Trigonal Ni2Co4InSb from first principles

This crystal was modelled from Fe2Co4InSb (R-3m; itself made from Co2FeSi by substitution) by replacing Fe by Ni.

How was it computed?
The geometry is from PBE (420 eV cutoff) under symmetry constraints. Single-point runs followed with r2SCAN. Values from the machine-learned potential MACE-MPA-0 follow a separate relaxation.

Computing times, on virtual CPUs of a shared Intel Xeon (Granite Rapids) server
Method | k-points | One run
PBE | 9×9×9 | 71 s on 6 CPUs
r2SCAN | 9×9×9 | 1.9 min on 4 CPUs
MACE-MPA-0 | n/a | under 1 s on 1 CPU
One run is the wall time to compute the 8-atom cell from scratch, at fixed geometry with those k-points, plus any analysis of its bands, orbitals and charges, which differs between methods.

A machine-learned potential finds that this structure, once disturbed, distorts and gains at least 32 meV per atom. Bulk Ni2Co4InSb (Ni2Co4InSb) was computed with parallel spins. At its relaxed geometry under PBE, one antiparallel start ends within 15 meV per magnetic atom, so the true order is left open.

Where are the atoms?
The crystal is trigonal (R-3m). Its primitive cell in POSCAR format:
Ni2Co4InSb
1.0
-2.1003 -3.6379 0
-4.2007 0 0
2.1003 1.2126 -6.8711
Ni Co In Sb
2 4 1 1
Direct
0.2537 0.2537 0.7611
0.7463 0.7463 0.2389
0.3781 0.3781 0.1344
0.6219 0.6219 0.8656
0.8716 0.8716 0.6148
0.1284 0.1284 0.3852
0 0 0
0.5 0.5 0.5

What is known of its stability?
At 0 K, MACE-MPA-0 finds it unstable, with imaginary vibration in a supercell of 32 atoms (down to 48i cm⁻¹). In PBE it is unstable against its elements.

What does the calculation predict?
Formation energy (eV/atom): PBE gives 0.125, MACE-MPA-0 gives 0.125
Spin moment per atom (μB): PBE gives 0.69, r2SCAN gives 0.88
Volume per atom (Å³): PBE gives 13.13, MACE-MPA-0 gives 12.84
Bulk modulus (GPa): MACE-MPA-0 gives 170

It has no band gap in PBE, and the states at the Fermi level are mainly Co d and Ni d.